Relaxed structures: In3AlSb4

Biaxial strain was applied to In3AlSb4 in the (100) plane. Positive strain is tensile. Indices refer to the conventional cell of the ordered crystal (Pmm2). On the cubic axes of the simpler crystal in which Al and In aren't told apart, (100) is of the type {110}. The atoms and the rest of the lattice relaxed, so that the only stress is the imposed one.

In3AlSb4 (Pmm2), -1.5% biaxial strain in the (100) plane, relaxed in PBEsol (GPAW):
{"group": "Pmm2", "cell": {"a": 4.586, "b": 8.933, "c": 6.29}, "sites": [["Al", "1d", 0.5, 0.5, 0.2484], ["In", "1c", 0.5, 0, 0.2473], ["In", "2g", 0, 0.2574, 0.7477], ["Sb", "1a", 0, 0, 0.9948], ["Sb", "1b", 0, 0.5, 0.026], ["Sb", "2h", 0.5, 0.2599, 0.4941]]}

In3AlSb4 (Pmm2), -0.75% biaxial strain in the (100) plane, relaxed in PBEsol (GPAW):
{"group": "Pmm2", "cell": {"a": 4.56, "b": 9.001, "c": 6.338}, "sites": [["Al", "1d", 0.5, 0.5, 0.2496], ["In", "1c", 0.5, 0, 0.2485], ["In", "2g", 0, 0.2572, 0.7489], ["Sb", "1a", 0, 0, 0.9937], ["Sb", "1b", 0, 0.5, 0.0243], ["Sb", "2h", 0.5, 0.2599, 0.493]]}

In3AlSb4 (Pmm2), +0.75% biaxial strain in the (100) plane, relaxed in PBEsol (GPAW):
{"group": "Pmm2", "cell": {"a": 4.512, "b": 9.137, "c": 6.434}, "sites": [["Al", "1d", 0.5, 0.5, 0.2518], ["In", "1c", 0.5, 0, 0.2507], ["In", "2g", 0, 0.2568, 0.7512], ["Sb", "1a", 0, 0, 0.9917], ["Sb", "1b", 0, 0.5, 0.0215], ["Sb", "2h", 0.5, 0.2597, 0.491]]}

In3AlSb4 (Pmm2), +1.5% biaxial strain in the (100) plane, relaxed in PBEsol (GPAW):
{"group": "Pmm2", "cell": {"a": 4.491, "b": 9.205, "c": 6.481}, "sites": [["Al", "1d", 0.5, 0.5, 0.2526], ["In", "1c", 0.5, 0, 0.2517], ["In", "2g", 0, 0.2567, 0.7523], ["Sb", "1a", 0, 0, 0.9908], ["Sb", "1b", 0, 0.5, 0.0202], ["Sb", "2h", 0.5, 0.2596, 0.49]]}

In3AlSb4 (Pmm2), +1.5% biaxial strain in the (100) plane, other dimensions held, relaxed in PBEsol (GPAW):
{"group": "Pmm2", "cell": {"a": 4.535, "b": 9.205, "c": 6.481}, "sites": [["Al", "1d", 0.5, 0.5, 0.2522], ["In", "1c", 0.5, 0, 0.2507], ["In", "2g", 0, 0.2567, 0.7514], ["Sb", "1a", 0, 0, 0.9916], ["Sb", "1b", 0, 0.5, 0.021], ["Sb", "2h", 0.5, 0.2596, 0.4908]]}
